Relaxed structures: NbZn3

One point defect at a time was put into NbZn3: Zn vacancy; Nb vacancy. The perfect cell has 32 atoms. Its lattice was held, and the atoms relaxed.

A neutral Zn vacancy in NbZn3 (Pm-3m), 32-atom cell, relaxed in PBEsol (Quantum ESPRESSO):
{"group": "P4/mmm", "cell": {"a": 7.741, "c": 7.741}, "sites": [["Nb", "4j", 0.251, 0.251, 0], ["Nb", "4k", 0.2488, 0.2488, 0.5], ["Zn", "1b", 0, 0, 0.5], ["Zn", "1c", 0.5, 0.5, 0], ["Zn", "1d", 0.5, 0.5, 0.5], ["Zn", "2e", 0, 0.5, 0.5], ["Zn", "2f", 0, 0.5, 0], ["Zn", "8s", 0, 0.246, 0.2461], ["Zn", "8t", 0.2505, 0.5, 0.2504]]}

A neutral Nb vacancy in NbZn3 (Pm-3m), 32-atom cell, relaxed in PBEsol (Quantum ESPRESSO):
{"group": "Pm-3m", "cell": {"a": 7.741}, "sites": [["Nb", "1b", 0.5, 0.5, 0.5], ["Nb", "3c", 0, 0.5, 0.5], ["Nb", "3d", 0, 0, 0.5], ["Zn", "12i", 0, 0.2434, 0.2434], ["Zn", "12j", 0.2491, 0.2491, 0.5]]}
